Relaxed structures: Fe6GaBi

In Fe6GaBi, the spins of the Fe atoms were started parallel, alternating in sign from one plane of Fe to the next, or absent. The atoms, the lattice and the sizes of the moments relaxed in each state.

Fe6GaBi (P-6m2), spins alternating (0001) planes, relaxed in PBEsol:
{"group": "P-6m2", "cell": {"a": 5.221, "c": 4.313}, "sites": [["Bi", "1c", "1/3", "2/3", 0], ["Fe", "3j", 0.3292, 0.1646, 0], ["Fe", "3k", 0.1494, 0.2988, 0.5], ["Ga", "1f", "2/3", "1/3", 0.5]]}

Fe6GaBi (P-6m2), no spin, relaxed in PBEsol:
{"group": "P-6m2", "cell": {"a": 5.235, "c": 4.052}, "sites": [["Bi", "1c", "1/3", "2/3", 0], ["Fe", "3j", 0.3272, 0.1636, 0], ["Fe", "3k", 0.5196, 0.0391, 0.5], ["Ga", "1b", 0, 0, 0.5]]}
